Relaxed structures: KLi6IrO6

One point defect at a time was put into KLi6IrO6: Li vacancy; O vacancy. The perfect cell has 28 atoms. Its lattice was held, and the atoms relaxed.

KLi6IrO6 (R-3m), spin-polarized, relaxed in r2SCAN (our DFT code):
{"group": "R-3m", "cell": {"a": 8.151, "c": 7.108}, "sites": [["Ir", "3b", 0, 0, 0.5], ["K", "3a", 0, 0, 0], ["Li", "18g", 0, 0.3389, 0.5], ["O", "18h", 0.0983, 0.5491, 0.3235]]}

KLi6IrO6 (R-3m), spin-polarized, relaxed in PBEsol (our DFT code):
{"group": "R-3m", "cell": {"a": 8.146, "c": 7.103}, "sites": [["Ir", "3b", 0, 0, 0.5], ["K", "3a", 0, 0, 0], ["Li", "18g", 0, 0.3385, 0.5], ["O", "18h", 0.0989, 0.5495, 0.3241]]}

KLi6IrO6 (R-3m), spin-polarized, relaxed in LDA (SIESTA):
{"group": "R-3m", "cell": {"a": 8.072, "c": 7.036}, "sites": [["Ir", "3b", 0, 0, 0.5], ["K", "3a", 0, 0, 0], ["Li", "18g", 0, 0.3384, 0.5], ["O", "18h", 0.0988, 0.5494, 0.3252]]}

A neutral Li vacancy in KLi6IrO6 (R-3m), 28-atom cell, spin-polarized, relaxed in r2SCAN (our DFT code):
27
Lattice="0 -4.7058 -4.739 4.0753 -2.3529 4.739 -4.0753 -2.3529 4.739" pbc="T T T"
Ir -0.003 -4.706 -1.185
O -1.446 -5.524 -0.075
O 0.002 -3.062 -0.086
O 1.299 -5.535 -0.037
Li 2.648 -4.684 1.018
Li 1.409 -7.031 1.167
Li -2.666 -4.733 1.202
Li -1.291 -2.353 1.185
Li 1.299 -2.353 1.185
Li -1.427 -7.081 1.351
O 0.085 -7.821 2.261
O -2.586 -3.199 2.319
O 2.646 -3.191 2.266
O -2.776 -6.229 2.406
O 2.629 -6.24 2.445
K -0.044 -4.822 2.484
O 0.002 -1.644 2.455
Li 2.712 -4.646 3.508
Li 1.417 -2.371 3.53
Li 1.288 -7.059 3.554
Li -2.658 -4.687 3.578
Li -1.363 -2.412 3.6
K -0.044 -9.295 4.625
O 0.085 -6.296 4.848
O -1.429 -3.867 4.842
O 1.489 -3.86 4.789
Ir 0.041 -4.706 5.924

A neutral Li vacancy in KLi6IrO6 (R-3m), 28-atom cell, spin-polarized, relaxed in PBEsol (our DFT code):
27
Lattice="0 -4.7029 -4.7353 4.0728 -2.3514 4.7353 -4.0728 -2.3514 4.7353" pbc="T T T"
Ir -0.009 -4.703 -1.184
O -1.447 -5.525 -0.067
O -0.001 -3.057 -0.079
O 1.299 -5.532 -0.031
Li 2.646 -4.678 1.008
Li 1.403 -7.023 1.166
Li -2.67 -4.734 1.202
Li -1.289 -2.351 1.184
Li 1.293 -2.351 1.184
Li -1.427 -7.079 1.36
O 0.086 -7.814 2.268
O -2.602 -3.187 2.32
O 2.662 -3.178 2.267
O -2.774 -6.225 2.399
O 2.626 -6.233 2.434
O -0.001 -1.646 2.447
K -0.043 -4.832 2.476
Li 2.719 -4.651 3.502
Li 1.412 -2.353 3.527
Li 1.299 -7.054 3.551
Li -2.661 -4.702 3.576
Li -1.353 -2.403 3.601
K -0.043 -9.276 4.627
O 0.086 -6.295 4.835
O -1.411 -3.877 4.836
O 1.471 -3.868 4.783
Ir 0.044 -4.703 5.919

A neutral Li vacancy in KLi6IrO6 (R-3m), 28-atom cell, spin-polarized, relaxed in LDA (SIESTA):
27
Lattice="0 -4.6606 -4.6903 4.0362 -2.3303 4.6903 -4.0362 -2.3303 4.6903" pbc="T T T"
Ir -0.011 -4.661 -1.173
O -1.436 -5.479 -0.055
O -0.003 -3.027 -0.07
O 1.288 -5.487 -0.024
Li 2.623 -4.641 0.993
Li 1.388 -6.964 1.155
Li -2.648 -4.688 1.19
Li -1.279 -2.33 1.173
Li 1.28 -2.33 1.173
Li -1.413 -7.01 1.352
O 2.637 -3.15 2.25
O 0.082 -7.739 2.261
O -2.582 -3.156 2.307
O -2.748 -6.165 2.369
O 2.6 -6.172 2.4
K -0.04 -4.793 2.45
O -0.003 -1.633 2.415
Li 1.29 -6.991 3.518
Li -2.63 -4.666 3.546
Li 2.699 -4.609 3.466
Li 1.406 -2.325 3.49
Li -1.337 -2.382 3.569
K -0.04 -9.189 4.586
O 1.455 -3.835 4.729
O 0.082 -6.242 4.775
O -1.399 -3.841 4.786
Ir 0.042 -4.661 5.863

A neutral O vacancy in KLi6IrO6 (R-3m), 28-atom cell, spin-polarized, relaxed in r2SCAN (our DFT code):
27
Lattice="0 -4.7058 -4.739 4.0753 -2.3529 4.739 -4.0753 -2.3529 4.739" pbc="T T T"
K -0.022 -4.693 -4.628
Ir 0.134 -4.783 -1.094
O -1.358 -5.532 -0.033
O 0.036 -3.117 -0.033
Li 1.24 -7.081 1.203
Li -1.382 -7.041 1.185
Li -2.674 -4.769 1.183
Li 2.677 -4.592 1.203
Li -1.282 -2.358 1.183
Li 1.331 -2.341 1.185
O 2.222 -5.989 2.167
O -0.022 -7.821 2.336
O -2.593 -3.209 2.283
O 2.687 -3.129 2.336
O -2.59 -6.275 2.47
K -0.065 -4.669 2.453
O 0.064 -1.678 2.47
Li -1.213 -7 3.495
Li 1.392 -7.009 3.49
Li 2.69 -4.76 3.49
Li 1.38 -2.508 3.495
Li -2.707 -4.667 3.556
Li -1.387 -2.381 3.556
O -0.007 -6.384 4.808
O -1.449 -3.869 4.807
O 1.45 -3.86 4.808
Ir 0.016 -4.715 5.932

A neutral O vacancy in KLi6IrO6 (R-3m), 28-atom cell, spin-polarized, relaxed in PBEsol (our DFT code):
27
Lattice="0 -4.7029 -4.7353 4.0728 -2.3514 4.7353 -4.0728 -2.3514 4.7353" pbc="T T T"
K -0.037 -4.682 -4.598
Ir 0.125 -4.775 -1.098
O -1.349 -5.538 -0.041
O 0.048 -3.117 -0.041
Li 1.231 -7.072 1.191
Li -1.38 -7.046 1.192
Li -2.673 -4.752 1.175
Li 2.668 -4.584 1.191
Li -1.294 -2.363 1.175
Li 1.34 -2.337 1.192
O 2.232 -5.992 2.16
O -0.024 -7.812 2.334
O -2.602 -3.201 2.284
O 2.681 -3.128 2.334
O -2.595 -6.262 2.486
K -0.048 -4.675 2.463
O 0.052 -1.676 2.486
Li -1.216 -7.021 3.499
Li 1.387 -7.008 3.476
Li 2.69 -4.752 3.476
Li 1.399 -2.491 3.499
Li -2.701 -4.652 3.555
Li -1.395 -2.39 3.555
O -0.005 -6.389 4.796
O -1.441 -3.871 4.801
O 1.457 -3.855 4.796
Ir 0.017 -4.713 5.921

A neutral O vacancy in KLi6IrO6 (R-3m), 28-atom cell, spin-polarized, relaxed in LDA (SIESTA):
27
Lattice="0 -4.6606 -4.6903 4.0362 -2.3303 4.6903 -4.0362 -2.3303 4.6903" pbc="T T T"
K 0.013 -4.668 -4.633
Ir 0.062 -4.696 -1.134
O -1.367 -5.482 -0.04
O 0.028 -3.066 -0.04
Li 1.306 -7.06 1.222
Li -1.363 -6.968 1.175
Li -2.654 -4.701 1.162
Li 2.731 -4.592 1.222
Li -1.292 -2.342 1.162
Li 1.317 -2.326 1.175
O 2.396 -6.044 2.209
O -0.025 -7.711 2.32
O -2.6 -3.16 2.273
O 2.629 -3.113 2.32
O -2.591 -6.175 2.422
K -0.033 -4.642 2.445
O 0.016 -1.659 2.422
Li 1.343 -6.958 3.488
Li -1.266 -6.947 3.471
Li 2.661 -4.675 3.488
Li -2.684 -4.615 3.514
Li -1.382 -2.359 3.514
Li 1.347 -2.42 3.471
O -0.014 -6.324 4.731
O -1.433 -3.833 4.743
O 1.433 -3.817 4.731
Ir 0.002 -4.662 5.864
